Relaxed structures: V3GeN

Hydrostatic pressure was applied to V3GeN. The atoms and the lattice relaxed at each pressure.

V3GeN (Cmcm), at 2.5 GPa, relaxed in r2SCAN:
{"group": "Cmcm", "cell": {"a": 3.014, "b": 9.97, "c": 7.711}, "sites": [["Ge", "4c", 0, 0.2581, 0.25], ["N", "4a", 0, 0, 0], ["V", "4c", 0, 0.035, 0.75], ["V", "8f", 0, 0.3724, 0.5458]]}

V3GeN (Cmcm), at 2.5 GPa, relaxed in PBEsol:
{"group": "Cmcm", "cell": {"a": 2.978, "b": 9.937, "c": 7.702}, "sites": [["Ge", "4c", 0, 0.2575, 0.25], ["N", "4a", 0, 0, 0], ["V", "4c", 0, 0.0339, 0.75], ["V", "8f", 0, 0.3728, 0.5444]]}

V3GeN (Cmcm), at 5 GPa, relaxed in r2SCAN:
{"group": "Cmcm", "cell": {"a": 3.004, "b": 9.91, "c": 7.697}, "sites": [["Ge", "4c", 0, 0.2577, 0.25], ["N", "4a", 0, 0, 0], ["V", "4c", 0, 0.0354, 0.75], ["V", "8f", 0, 0.3718, 0.5456]]}

V3GeN (Cmcm), at 5 GPa, relaxed in PBEsol:
{"group": "Cmcm", "cell": {"a": 2.969, "b": 9.877, "c": 7.688}, "sites": [["Ge", "4c", 0, 0.2573, 0.25], ["N", "4a", 0, 0, 0], ["V", "4c", 0, 0.0342, 0.75], ["V", "8f", 0, 0.3722, 0.5443]]}

V3GeN (Cmcm), at 7.5 GPa, relaxed in r2SCAN:
{"group": "Cmcm", "cell": {"a": 2.994, "b": 9.854, "c": 7.682}, "sites": [["Ge", "4c", 0, 0.2574, 0.25], ["N", "4a", 0, 0, 0], ["V", "4c", 0, 0.0359, 0.75], ["V", "8f", 0, 0.3712, 0.5454]]}

V3GeN (Cmcm), at 7.5 GPa, relaxed in PBEsol:
{"group": "Cmcm", "cell": {"a": 2.96, "b": 9.821, "c": 7.673}, "sites": [["Ge", "4c", 0, 0.257, 0.25], ["N", "4a", 0, 0, 0], ["V", "4c", 0, 0.0345, 0.75], ["V", "8f", 0, 0.3716, 0.5442]]}

V3GeN (Cmcm), at 10 GPa, relaxed in r2SCAN:
{"group": "Cmcm", "cell": {"a": 2.985, "b": 9.803, "c": 7.667}, "sites": [["Ge", "4c", 0, 0.2571, 0.25], ["N", "4a", 0, 0, 0], ["V", "4c", 0, 0.0363, 0.75], ["V", "8f", 0, 0.3707, 0.5453]]}

V3GeN (Cmcm), at 10 GPa, relaxed in PBEsol:
{"group": "Cmcm", "cell": {"a": 2.952, "b": 9.768, "c": 7.659}, "sites": [["Ge", "4c", 0, 0.2568, 0.25], ["N", "4a", 0, 0, 0], ["V", "4c", 0, 0.0349, 0.75], ["V", "8f", 0, 0.3711, 0.5441]]}
